Relaxed structures from a DFT study of As on O's site in ZrO2 (P42/nmc)

They can include metastable forms and reference structures, such as a clean host or a free molecule. Learned potentials proposed many of the starting structures, and made any amorphous part.

A periodic cell (AsO39Zr20, charge -1), relaxed in r2SCAN:
60
Lattice="3.6008 7.2017 -5.2272 3.6008 7.2017 5.2272 7.2017 -3.6008 -5.2272" pbc="T T T"
O 9.925 2.539 -8.122
O 8.274 4.538 -7.659
Zr 6.475 4.518 -6.643
Zr 10.015 4.415 -6.517
O 9.807 6.253 -5.645
O 9.945 2.617 -5.545
O 6.255 2.771 -5.486
O 6.338 6.197 -5.39
O 8.15 4.441 -5.056
O 8.043 0.9 -5.025
O 8.09 8.045 -5.01
O 11.567 8.023 -4.936
O 4.304 4.474 -4.834
Zr 8.103 6.247 -4.007
Zr 8.214 9.819 -3.99
Zr 11.762 9.878 -4.006
Zr 8.057 2.724 -3.936
Zr 11.748 6.257 -3.945
Zr 4.484 2.65 -3.828
Zr 8.383 -0.638 -3.73
Zr 4.673 6.064 -3.702
O 9.886 6.13 -3.062
O 6.387 -0.632 -3.027
O 9.904 2.794 -3.021
O 6.3 2.567 -2.911
O 9.948 10.005 -2.865
O 2.677 2.733 -2.793
O 6.41 6.311 -2.72
O 6.53 10.033 -2.724
O 7.951 4.405 -2.468
O 11.623 8.036 -2.36
O 8.154 8.143 -2.446
O 4.475 0.963 -2.348
O 8.202 0.961 -2.322
O 4.545 4.435 -2.211
O 4.614 8.204 -2.215
O 8.169 11.979 -2.169
Zr 9.84 4.482 -1.627
Zr 6.317 0.866 -1.375
Zr 2.675 0.85 -1.268
Zr 2.613 4.465 -1.339
Zr 6.407 8.124 -1.269
Zr 9.859 8.164 -1.288
Zr 6.391 11.712 -1.208
Zr 6.33 4.531 -1.14
O 9.385 6.344 -0.599
O 9.426 2.678 -0.488
O 6.256 2.641 -0.278
O 2.813 2.755 -0.158
O 6.264 6.381 -0.187
O 6.224 9.885 -0.183
As 0.528 0.921 0.329
O 7.867 4.501 0.315
O 4.412 8.083 0.279
O 8.061 8.184 0.255
O 4.66 4.498 0.411
Zr 8.218 6.304 1.249
Zr 4.607 6.306 1.361
O 6.429 6.309 2.41
O 4.579 8.068 2.764

A periodic cell (AsO39Zr20, charge +1), relaxed in r2SCAN:
60
Lattice="3.6008 7.2017 -5.2272 3.6008 7.2017 5.2272 7.2017 -3.6008 -5.2272" pbc="T T T"
O 9.643 2.601 -7.934
O 8.034 4.508 -7.704
Zr 6.327 4.408 -6.538
Zr 9.832 4.496 -6.51
O 6.777 6.209 -5.784
O 6.239 2.618 -5.55
O 10.028 2.716 -5.409
O 9.934 6.249 -5.406
O 13.419 9.862 -5.369
O 4.525 4.487 -5.089
O 8.16 4.397 -5.034
O 8.241 8.108 -5.037
O 8.213 1.034 -4.907
O 11.605 8.116 -4.867
As 4.889 8.075 -4.803
Zr 4.524 2.631 -3.998
Zr 7.982 6.256 -3.986
Zr 8.015 9.913 -4.005
Zr 11.576 10.009 -3.991
Zr 11.653 6.363 -3.874
Zr 8.185 2.807 -3.813
Zr 7.917 -0.538 -3.749
Zr 4.153 5.962 -3.746
O 6.164 6.016 -3.071
O 2.683 2.398 -3.023
O 6.31 2.909 -2.995
O 9.845 9.781 -2.904
O 6.261 10.049 -2.909
O 10.017 2.869 -2.774
O 9.851 6.173 -2.812
O 6.257 -0.937 -2.707
O 4.788 0.982 -2.533
O 7.941 8 -2.478
O 4.315 4.358 -2.385
O 8.064 4.521 -2.397
O 8.183 11.765 -2.45
O 8.115 1.059 -2.269
O 4.442 7.935 -2.285
O 11.639 7.85 -2.237
Zr 3.048 0.916 -1.444
Zr 6.188 4.508 -1.438
Zr 9.742 8.061 -1.424
Zr 6.431 11.749 -1.356
Zr 6.211 8.16 -1.278
Zr 2.571 4.543 -1.203
Zr 9.727 4.547 -1.238
Zr 6.363 0.864 -1.138
O 3.042 2.767 -0.432
O 6.253 6.314 -0.4
O 6.372 2.745 -0.312
O 6.265 9.986 -0.332
O 9.919 6.411 -0.126
O 8.009 8.09 0.124
O 4.621 4.513 0.214
O 8.106 4.58 0.191
O 4.545 8.134 0.405
Zr 4.551 6.255 1.211
Zr 8.112 6.354 1.279
O 6.316 6.607 2.199
O 4.564 8.164 3.753

A periodic cell (AsO39Zr20, charge +3), relaxed in r2SCAN:
60
Lattice="3.6008 7.2017 -5.2272 3.6008 7.2017 5.2272 7.2017 -3.6008 -5.2272" pbc="T T T"
O 9.694 2.665 -7.925
O 8.068 4.542 -7.642
Zr 6.283 4.498 -6.559
Zr 9.882 4.51 -6.52
O 6.322 6.496 -5.571
O 6.28 2.681 -5.511
O 9.924 2.741 -5.411
O 9.934 6.3 -5.423
O 13.61 9.988 -5.393
O 4.503 4.396 -5.051
O 8.049 4.561 -5.053
O 8.261 8.139 -5.126
O 8.088 1.007 -4.976
O 11.755 8.148 -4.991
As 5.753 7.684 -4.17
Zr 4.569 2.579 -4.02
Zr 8.221 6.33 -3.971
Zr 8.063 2.819 -3.931
Zr 11.709 6.339 -3.935
Zr 8.042 9.816 -3.948
Zr 11.572 9.942 -3.924
Zr 8.065 -0.633 -3.798
Zr 4.092 5.871 -3.792
O 6.116 6.255 -3.066
O 2.73 2.644 -2.962
O 6.3 2.791 -2.873
O 6.293 -0.899 -2.792
O 9.812 2.767 -2.821
O 9.899 6.267 -2.837
O 9.819 9.942 -2.845
O 6.337 10.155 -2.842
O 4.633 0.944 -2.535
O 8.071 0.938 -2.389
O 8.012 4.631 -2.434
O 8.077 8.04 -2.411
O 11.649 8.013 -2.362
O 4.386 4.427 -2.31
O 4.513 8.182 -2.317
O 8.131 11.934 -2.336
Zr 2.811 0.975 -1.676
Zr 9.784 4.491 -1.392
Zr 6.309 0.904 -1.284
Zr 6.226 4.443 -1.311
Zr 9.879 8.032 -1.321
Zr 6.328 11.722 -1.333
Zr 2.589 4.501 -1.195
Zr 6.276 8.097 -1.203
O 2.467 2.592 -0.299
O 6.193 6.251 -0.338
O 6.319 9.895 -0.275
O 6.336 2.723 -0.24
O 10.11 6.19 -0.17
O 8.089 4.497 0.173
O 8.128 7.991 0.15
O 4.382 4.42 0.275
O 4.535 8.116 0.309
Zr 8.155 6.225 1.289
Zr 4.448 6.275 1.307
O 6.354 6.418 2.255
O 4.47 8.075 2.978

A periodic cell (AsO39Zr20, atomic moments summing to 0.7 μB), relaxed in r2SCAN:
60
Lattice="3.6008 7.2017 -5.2272 3.6008 7.2017 5.2272 7.2017 -3.6008 -5.2272" pbc="T T T"
O 9.615 2.561 -7.938
O 8.035 4.487 -7.709
Zr 6.334 4.414 -6.524
Zr 9.787 4.48 -6.512
Zr 9.916 8.025 -6.332
O 6.797 6.235 -5.835
O 6.294 2.614 -5.523
O 10.024 2.746 -5.395
O 9.926 6.204 -5.379
O 13.422 9.86 -5.368
O 4.555 4.501 -5.052
O 8.123 4.404 -5.014
O 8.239 8.106 -5.004
O 8.278 1.009 -4.848
As 4.936 8.077 -4.784
O 11.561 8.083 -4.8
Zr 4.547 2.643 -3.99
Zr 7.963 6.286 -3.999
Zr 8.023 9.926 -4.007
Zr 11.571 9.993 -4.013
Zr 8.135 2.793 -3.81
Zr 11.621 6.29 -3.788
Zr 7.912 -0.57 -3.734
Zr 4.16 5.987 -3.72
O 6.191 6.02 -3.07
O 2.738 2.545 -3.033
O 6.299 2.929 -2.968
O 9.853 9.779 -2.885
O 6.25 10.073 -2.917
O 9.95 2.745 -2.775
O 9.758 6.271 -2.806
O 6.235 -0.938 -2.694
O 4.742 0.994 -2.5
O 7.913 8.062 -2.477
O 8.113 4.481 -2.364
O 8.183 11.769 -2.394
O 4.36 4.442 -2.323
O 8.064 1.016 -2.222
O 4.403 7.879 -2.214
O 11.634 7.784 -2.142
Zr 2.906 0.936 -1.542
Zr 6.231 4.526 -1.397
Zr 9.713 8.065 -1.431
Zr 9.837 4.538 -1.293
Zr 6.194 8.16 -1.271
Zr 6.413 11.737 -1.346
Zr 2.593 4.543 -1.189
O 3.112 2.765 -0.464
O 6.347 6.328 -0.41
O 6.351 2.741 -0.3
O 6.32 9.98 -0.344
O 9.942 6.387 -0.135
O 8.059 8.1 0.135
O 8.122 4.562 0.186
O 4.642 4.567 0.286
O 4.623 8.143 0.357
Zr 8.111 6.331 1.249
Zr 4.507 6.331 1.285
O 6.343 6.546 2.168
O 4.477 8.195 3.021

A periodic cell (AsO39Zr20, charge +2, atomic moments summing to 0.7 μB), relaxed in r2SCAN:
60
Lattice="3.6008 7.2017 -5.2272 3.6008 7.2017 5.2272 7.2017 -3.6008 -5.2272" pbc="T T T"
O 9.615 2.577 -7.886
O 8.052 4.531 -7.722
Zr 6.289 4.46 -6.582
Zr 9.826 4.49 -6.507
O 6.786 6.23 -5.772
O 6.043 2.672 -5.651
O 10.034 2.692 -5.362
O 9.946 6.294 -5.431
O 13.505 9.983 -5.288
O 8.159 4.397 -5.068
O 4.525 4.572 -5.05
O 8.216 8.189 -5.1
O 8.053 1.175 -5.016
O 11.744 8.137 -4.951
As 4.932 8.114 -4.779
Zr 4.531 2.643 -4.045
Zr 8.007 6.274 -4.009
Zr 11.597 10.03 -4.012
Zr 7.967 -0.436 -3.853
Zr 11.693 6.379 -3.906
Zr 7.941 9.874 -3.894
Zr 8.262 2.86 -3.783
Zr 4.204 5.997 -3.611
O 6.209 5.987 -3.065
O 2.692 2.402 -2.96
O 6.327 2.895 -3.046
O 9.847 9.797 -2.961
O 9.883 6.147 -2.851
O 6.36 -0.966 -2.752
O 6.169 9.868 -2.84
O 10.059 2.908 -2.723
O 4.811 0.946 -2.56
O 7.963 7.984 -2.488
O 8.105 11.718 -2.451
O 4.299 4.335 -2.365
O 8.074 4.531 -2.421
O 8.176 1.08 -2.341
O 11.634 7.841 -2.292
O 4.429 7.738 -2.212
Zr 3.075 0.887 -1.49
Zr 6.212 4.48 -1.442
Zr 9.775 8.1 -1.427
Zr 9.728 4.607 -1.279
Zr 6.403 0.886 -1.195
Zr 2.537 4.532 -1.195
Zr 6.211 8.153 -1.242
Zr 6.409 11.831 -1.229
O 6.486 2.733 -0.369
O 6.154 6.255 -0.39
O 6.329 9.992 -0.29
O 2.644 2.721 -0.225
O 9.948 6.418 -0.15
O 7.976 8.037 0.13
O 4.525 4.38 0.196
O 8.108 4.61 0.155
O 4.576 8.132 0.431
Zr 4.568 6.194 1.168
Zr 8.166 6.337 1.308
O 6.319 6.543 2.226
O 4.588 8.111 3.841

A periodic cell (AsO39Zr20, charge +5), relaxed in r2SCAN:
60
Lattice="3.6008 7.2017 -5.2272 3.6008 7.2017 5.2272 7.2017 -3.6008 -5.2272" pbc="T T T"
O 9.893 3.107 -8.348
O 7.955 4.494 -7.598
Zr 6.249 4.529 -6.487
Zr 9.919 4.52 -6.476
O 14.004 10.093 -5.709
O 9.872 2.667 -5.623
O 10.084 6.39 -5.62
O 6.315 2.683 -5.392
O 6.177 6.433 -5.347
O 8.185 8.185 -5.054
O 8.111 0.933 -4.977
O 4.499 4.401 -4.986
O 8.117 4.601 -5.031
O 11.868 8.234 -4.998
As 6.596 -2.657 -4.341
Zr 4.512 2.569 -3.974
Zr 7.982 2.788 -3.99
Zr 11.796 6.281 -3.991
Zr 4.622 6.096 -3.877
Zr 8.041 6.403 -3.95
Zr 8.095 9.884 -3.816
Zr 8.277 -0.681 -3.731
Zr 11.507 9.84 -3.739
O 6.269 -1.264 -3.116
O 9.84 2.712 -3.002
O 9.893 6.303 -3.027
O 6.319 6.259 -2.763
O 2.815 2.675 -2.73
O 6.197 2.721 -2.738
O 9.798 9.824 -2.676
O 6.395 10.007 -2.677
O 7.977 4.469 -2.468
O 4.609 0.721 -2.419
O 8.07 0.885 -2.372
O 4.369 4.679 -2.376
O 8.072 8.031 -2.393
O 4.61 8.173 -2.37
O 11.742 8.15 -2.399
O 8.123 11.772 -2.403
Zr 9.869 4.51 -1.816
Zr 2.802 0.886 -1.433
Zr 6.155 4.51 -1.399
Zr 9.894 8.037 -1.285
Zr 6.293 8.054 -1.268
Zr 6.359 11.74 -1.251
Zr 6.369 1.077 -1.166
Zr 2.61 4.319 -1.16
O 10.241 6.126 -0.462
O 2.455 2.486 -0.069
O 6.425 2.857 -0.063
O 6.333 6.163 -0.126
O 6.314 9.851 -0.147
O 4.353 4.376 0.199
O 4.487 8.041 0.209
O 8.193 7.986 0.203
O 8.511 4.467 0.31
Zr 4.444 6.214 1.239
Zr 7.881 6.308 1.401
O 6.207 6.351 2.471
O 4.573 8.189 2.749

A periodic cell (AsO39Zr20, charge +4, atomic moments summing to 0.8 μB), relaxed in r2SCAN:
60
Lattice="3.6008 7.2017 -5.2272 3.6008 7.2017 5.2272 7.2017 -3.6008 -5.2272" pbc="T T T"
O 9.908 3.145 -8.429
O 7.987 4.5 -7.572
Zr 6.245 4.5 -6.504
Zr 9.912 4.524 -6.507
O 10.032 2.689 -5.69
O 13.96 9.935 -5.707
O 9.96 6.367 -5.612
O 6.329 2.644 -5.399
O 6.174 6.397 -5.373
O 8.14 8.157 -5.052
O 4.559 4.351 -4.975
O 8.087 4.56 -5.013
O 11.802 8.188 -4.977
O 8.262 1.01 -4.934
As 6.673 -2.668 -4.407
Zr 4.524 2.538 -3.961
Zr 8.079 6.372 -3.956
Zr 7.957 2.806 -3.932
Zr 4.646 6.053 -3.889
Zr 11.807 6.281 -3.921
Zr 8.278 -0.663 -3.789
Zr 8.083 9.872 -3.836
Zr 11.503 9.873 -3.807
O 6.273 -1.3 -3.201
O 9.823 2.775 -3.014
O 9.906 6.303 -3
O 6.331 6.296 -2.777
O 2.817 2.67 -2.738
O 6.216 2.721 -2.739
O 9.81 9.882 -2.718
O 6.385 9.964 -2.701
O 4.612 0.714 -2.43
O 8.057 0.854 -2.351
O 7.988 4.508 -2.443
O 4.413 4.66 -2.36
O 8.097 8.051 -2.397
O 11.775 8.208 -2.382
O 8.094 11.764 -2.391
O 4.577 8.21 -2.295
Zr 9.869 4.504 -1.684
Zr 2.814 0.861 -1.409
Zr 6.215 4.526 -1.334
Zr 6.285 8.075 -1.279
Zr 9.9 8.066 -1.317
Zr 6.341 1.033 -1.175
Zr 2.652 4.339 -1.169
Zr 6.341 11.681 -1.245
O 10.317 6.286 -0.453
O 6.254 6.233 -0.153
O 2.496 2.504 -0.093
O 6.351 2.784 -0.094
O 6.327 9.861 -0.135
O 4.383 4.383 0.226
O 8.166 7.977 0.195
O 8.216 4.491 0.251
O 4.491 8.103 0.289
Zr 4.411 6.235 1.236
Zr 7.857 6.274 1.357
O 6.201 6.336 2.451
O 4.568 8.193 2.867

A periodic cell (AsO39Zr20, charge +6, atomic moments summing to 0.8 μB), relaxed in r2SCAN:
60
Lattice="3.6008 7.2017 -5.2272 3.6008 7.2017 5.2272 7.2017 -3.6008 -5.2272" pbc="T T T"
O 9.871 3.119 -8.374
O 7.917 4.483 -7.597
Zr 9.876 4.515 -6.47
Zr 6.22 4.559 -6.466
O 9.862 2.657 -5.604
O 10.083 6.398 -5.61
O 6.29 2.723 -5.365
O 6.198 6.424 -5.309
O 8.168 8.178 -5.067
O 8.05 0.921 -5.008
O 4.42 4.44 -4.995
O 8.164 4.594 -5.027
O 11.926 8.271 -5.032
As 6.484 -2.679 -4.394
Zr 4.512 2.572 -3.983
Zr 7.976 2.773 -3.975
Zr 11.806 6.287 -4.03
Zr 8.05 6.41 -3.956
Zr 4.653 6.106 -3.813
Zr 8.068 9.877 -3.827
Zr 8.243 -0.681 -3.741
Zr 11.468 9.827 -3.72
O 6.242 -1.29 -3.122
O 9.904 6.357 -2.98
O 9.848 2.678 -2.939
O 2.812 2.692 -2.719
O 6.19 2.718 -2.721
O 6.355 6.23 -2.723
O 6.366 10.024 -2.65
O 9.77 9.79 -2.64
O 7.991 4.449 -2.475
O 4.638 8.122 -2.53
O 4.581 0.729 -2.424
O 8.044 0.876 -2.395
O 4.387 4.678 -2.354
O 8.049 8.04 -2.407
O 11.739 8.162 -2.406
O 8.12 11.761 -2.406
Zr 9.908 4.536 -1.9
Zr 2.785 0.894 -1.431
Zr 6.185 4.495 -1.374
Zr 6.274 8.026 -1.303
Zr 9.886 8.092 -1.294
Zr 6.361 11.675 -1.281
Zr 6.35 1.081 -1.174
Zr 2.61 4.309 -1.162
O 10.567 3.167 -0.394
O 10.402 5.947 -0.39
O 6.299 6.18 -0.1
O 6.325 9.809 -0.146
O 2.47 2.492 -0.041
O 6.385 2.828 -0.03
O 4.455 8.044 0.108
O 4.343 4.375 0.204
O 8.248 7.951 0.194
O 8.407 4.474 0.301
Zr 4.426 6.224 1.206
Zr 7.83 6.309 1.428
O 6.173 6.349 2.513
O 4.588 8.194 2.612

A periodic cell (AsO39Zr20, charge +2, atomic moments summing to 0.8 μB), relaxed in r2SCAN:
60
Lattice="3.6008 7.2017 -5.2272 3.6008 7.2017 5.2272 7.2017 -3.6008 -5.2272" pbc="T T T"
O 9.775 2.671 -7.982
O 8.071 4.513 -7.626
Zr 6.286 4.528 -6.545
Zr 9.855 4.543 -6.503
O 6.282 6.371 -5.554
O 6.287 2.708 -5.53
O 9.948 6.328 -5.455
O 9.931 2.763 -5.429
O 13.654 9.969 -5.424
O 8.084 1.098 -5.053
O 4.473 4.34 -5.106
O 8.17 8.152 -5.093
O 8.095 4.59 -5.032
O 11.786 8.133 -4.999
Zr 4.531 2.561 -3.996
Zr 7.997 -0.494 -3.882
Zr 8.067 2.87 -3.91
Zr 4.206 5.832 -3.862
Zr 11.658 6.319 -3.92
Zr 8.01 6.389 -3.941
As 5.497 7.977 -3.921
Zr 8.054 9.903 -3.95
Zr 11.627 9.916 -3.94
O 2.701 2.485 -3.024
O 6.273 2.8 -2.902
O 6.155 6.027 -2.917
O 9.83 6.288 -2.873
O 9.862 9.861 -2.888
O 6.295 10.273 -2.932
O 6.303 -0.95 -2.817
O 9.855 2.735 -2.84
O 4.626 0.904 -2.479
O 8.032 1.011 -2.388
O 4.339 4.339 -2.374
O 8.053 4.526 -2.399
O 11.69 7.988 -2.393
O 8.064 8.085 -2.391
O 8.158 11.832 -2.399
O 4.577 8.122 -2.239
Zr 2.82 0.932 -1.543
Zr 6.206 4.47 -1.35
Zr 9.805 4.504 -1.371
Zr 9.894 8.081 -1.365
Zr 6.322 11.712 -1.362
Zr 6.304 0.915 -1.257
Zr 2.606 4.562 -1.221
Zr 6.347 8.053 -1.166
O 2.533 2.667 -0.346
O 6.278 6.239 -0.255
O 6.319 9.87 -0.338
O 6.332 2.717 -0.247
O 10.108 6.243 -0.219
O 4.435 4.476 0.215
O 8.139 4.481 0.2
O 8.169 7.986 0.175
O 4.517 8.101 0.33
Zr 8.126 6.212 1.305
Zr 4.468 6.289 1.326
O 6.346 6.396 2.294
O 4.472 8.071 3.033

A periodic cell (AsO39Zr20, atomic moments summing to 0.7 μB), relaxed in r2SCAN:
60
Lattice="3.6008 7.2017 -5.2272 3.6008 7.2017 5.2272 7.2017 -3.6008 -5.2272" pbc="T T T"
O 9.629 2.489 -7.925
O 8.095 4.507 -7.69
Zr 6.342 4.439 -6.547
Zr 9.861 4.524 -6.468
O 6.811 6.25 -5.851
O 6.217 2.661 -5.517
O 9.902 6.337 -5.469
O 9.98 2.723 -5.4
O 13.48 9.975 -5.346
O 8.162 4.436 -4.985
O 4.535 4.527 -4.967
O 8.191 8.2 -5.046
O 8.147 1.054 -4.925
O 11.673 8.164 -4.888
Zr 7.997 6.368 -4.068
Zr 4.557 2.657 -3.98
Zr 11.626 10.046 -4.012
Zr 11.658 6.353 -3.882
Zr 8.011 9.909 -3.923
Zr 8.069 -0.587 -3.834
Zr 8.168 2.799 -3.801
Zr 4.259 6.006 -3.562
O 6.284 5.954 -3.043
O 2.747 2.609 -2.943
O 6.309 2.763 -2.898
O 9.771 6.258 -2.894
O 9.882 9.812 -2.878
O 6.361 -0.971 -2.807
O 9.966 2.693 -2.781
O 6.244 9.954 -2.795
O 4.681 0.906 -2.504
O 7.946 8.049 -2.461
O 8.118 0.983 -2.273
O 8.134 4.384 -2.329
O 8.156 11.729 -2.326
O 4.406 4.378 -2.246
O 4.422 7.755 -2.195
O 11.614 7.762 -2.194
Zr 2.786 0.871 -1.647
Zr 6.321 4.536 -1.359
Zr 9.934 4.611 -1.399
Zr 9.749 8.096 -1.408
Zr 6.2 8.193 -1.26
Zr 6.319 0.962 -1.221
Zr 2.582 4.493 -1.177
Zr 6.384 11.807 -1.243
O 6.141 6.322 -0.41
O 6.354 2.764 -0.256
O 6.284 9.986 -0.25
O 2.677 2.687 -0.215
O 9.884 6.396 -0.215
O 8.05 4.61 0.184
O 7.998 8.091 0.157
O 4.493 8.189 0.24
As 1.211 0.781 0.294
O 4.455 4.478 0.317
Zr 4.495 6.348 1.215
Zr 8.212 6.329 1.292
O 6.336 6.459 2.144
O 4.471 8.153 2.719

A periodic cell (AsO95Zr48, charge -1), relaxed in r2SCAN:
144
Lattice="0 -7.2017 10.4544 7.2017 -10.8025 0 7.2017 10.8025 0" pbc="T T T"
As 7.708 -9.893 0.299
O 7.995 -6.351 0.297
O 4.32 -6.242 0.308
O 11.528 -2.762 0.299
O 4.52 -2.724 0.307
O 8.036 -2.74 0.311
O 4.563 0.884 0.275
O 8.05 0.89 0.291
O 4.532 4.51 0.283
O 8.03 4.519 0.251
O 7.996 8.133 0.254
O 11.351 0.891 0.358
Zr 8.144 -4.505 1.319
Zr 11.751 -4.513 1.329
Zr 4.603 -0.905 1.295
Zr 8.173 -0.915 1.312
Zr 11.784 -0.905 1.254
Zr 4.599 2.689 1.269
Zr 8.17 2.706 1.288
Zr 11.775 2.691 1.252
Zr 8.148 6.275 1.282
Zr 4.56 -4.505 1.36
Zr 1.116 -1.136 1.507
Zr 8.306 -7.886 1.568
O 6.345 -7.953 2.348
O 2.725 -4.473 2.34
O 13.573 -1.015 2.329
O 9.958 -0.908 2.347
O 6.363 2.715 2.322
O 9.954 2.707 2.339
O 6.367 6.359 2.313
O 6.364 -4.536 2.375
O 9.932 -4.521 2.359
O 6.362 -0.917 2.36
O 10.09 -8.021 2.483
O 2.866 -0.951 2.477
O 8.16 4.518 2.813
O 4.525 -6.247 2.916
O 4.587 -2.77 2.935
O 8.155 -2.71 2.887
O 11.736 -2.731 2.888
O 4.576 0.9 2.873
O 8.171 0.896 2.874
O 11.819 0.9 2.878
O 4.593 4.592 2.891
O 8.187 -6.258 2.995
O 0.995 -2.735 2.964
O 8.226 -9.842 3.056
Zr 6.392 -9.905 3.948
Zr 2.727 -6.325 3.891
Zr 6.378 -2.71 3.94
Zr 9.959 -2.68 3.902
Zr 13.53 -2.694 3.916
Zr 6.382 0.885 3.908
Zr 9.998 0.888 3.88
Zr 6.385 4.501 3.893
Zr 6.313 -6.306 3.95
Zr 10.042 -6.274 3.971
Zr 2.817 -2.724 4
Zr 2.838 0.893 3.993
O 13.563 -4.502 4.903
O 9.944 -0.897 4.941
O 6.359 2.694 4.887
O 9.92 2.685 4.948
O 6.342 -11.694 4.963
O 6.347 -8.114 4.974
O 9.926 -8.091 5.026
O 2.74 -4.542 4.984
O 6.314 -4.492 4.989
O 9.949 -4.473 4.978
O 2.746 -0.9 5.022
O 6.303 -0.912 4.961
O 8.133 4.494 5.388
O 4.515 -9.897 5.499
O 4.55 -6.327 5.51
O 8.117 -6.29 5.548
O 11.724 -6.301 5.471
O 0.949 -2.695 5.53
O 4.491 -2.72 5.536
O 8.116 -2.695 5.492
O 11.746 -2.685 5.474
O 4.525 0.901 5.494
O 8.109 0.875 5.474
O 8.111 -9.91 5.596
Zr 11.594 -8.107 6.53
Zr 0.906 -4.521 6.478
Zr 11.612 -4.475 6.51
Zr 8.07 -0.905 6.532
Zr 11.679 -0.898 6.535
Zr 8.107 2.699 6.457
Zr 8.078 -11.707 6.576
Zr 4.502 -8.114 6.557
Zr 8.075 -8.091 6.566
Zr 4.497 -4.534 6.565
Zr 8.065 -4.492 6.552
Zr 4.461 -0.906 6.561
O 13.464 -4.554 7.442
O 6.26 2.739 7.435
O 9.873 -0.856 7.544
O 9.873 -11.755 7.605
O 6.271 -11.726 7.582
O 9.849 -8.192 7.612
O 2.697 -8.105 7.575
O 6.286 -8.125 7.598
O 2.691 -4.513 7.598
O 6.29 -4.477 7.589
O 9.851 -4.409 7.567
O 6.28 -0.887 7.56
O 0.905 -6.319 7.906
O 11.504 -6.302 8.003
O 8.055 -13.577 8.142
O 4.48 -9.912 8.124
O 4.503 -6.297 8.107
O 8.067 -6.3 8.121
O 4.479 -2.7 8.125
O 11.653 -2.659 8.069
O 8.064 -2.641 8.104
O 4.445 0.843 8.074
O 8.059 0.964 8.092
O 8.06 -9.977 8.173
Zr 13.4 -6.309 8.799
Zr 6.239 -13.515 9.134
Zr 2.664 -9.878 9.123
Zr 2.627 -6.307 9.127
Zr 2.676 -2.742 9.145
Zr 9.872 -2.677 9.141
Zr 6.242 0.899 9.109
Zr 9.875 -9.952 9.175
Zr 6.273 -9.943 9.184
Zr 6.274 -6.318 9.166
Zr 9.834 -6.321 9.218
Zr 6.28 -2.684 9.158
O 5.732 -15.289 9.91
O 12.951 -8.13 9.91
O 9.748 -4.466 10.149
O 9.795 -11.779 10.198
O 6.245 -11.746 10.209
O 9.742 -8.154 10.172
O 2.775 -8.135 10.236
O 6.288 -8.128 10.192
O 2.798 -4.49 10.244
O 6.282 -4.5 10.169
O 6.24 -0.872 10.167
O 9.777 -0.846 10.15
